Relaxed structures: ZrTa4C5

Hydrostatic pressure was applied to ZrTa4C5. The atoms and the lattice relaxed at each pressure.

ZrTa4C5 (R-3m), at 5 GPa, relaxed in PBE (VASP):
{"group": "R-3m", "cell": {"a": 3.178, "c": 38.974}, "sites": [["C", "3b", 0, 0, 0.5], ["C", "6c", 0, 0, 0.1012], ["C", "6c", 0, 0, 0.2974], ["Ta", "6c", 0, 0, 0.1997], ["Ta", "6c", 0, 0, 0.4017], ["Zr", "3a", 0, 0, 0]]}

ZrTa4C5 (R-3m), at 10 GPa, relaxed in PBE (VASP):
{"group": "R-3m", "cell": {"a": 3.162, "c": 38.782}, "sites": [["C", "3b", 0, 0, 0.5], ["C", "6c", 0, 0, 0.1012], ["C", "6c", 0, 0, 0.2974], ["Ta", "6c", 0, 0, 0.1997], ["Ta", "6c", 0, 0, 0.4016], ["Zr", "3a", 0, 0, 0]]}

ZrTa4C5 (R-3m), at 15 GPa, relaxed in PBE (VASP):
{"group": "R-3m", "cell": {"a": 3.147, "c": 38.601}, "sites": [["C", "3b", 0, 0, 0.5], ["C", "6c", 0, 0, 0.1011], ["C", "6c", 0, 0, 0.2975], ["Ta", "6c", 0, 0, 0.1997], ["Ta", "6c", 0, 0, 0.4016], ["Zr", "3a", 0, 0, 0]]}
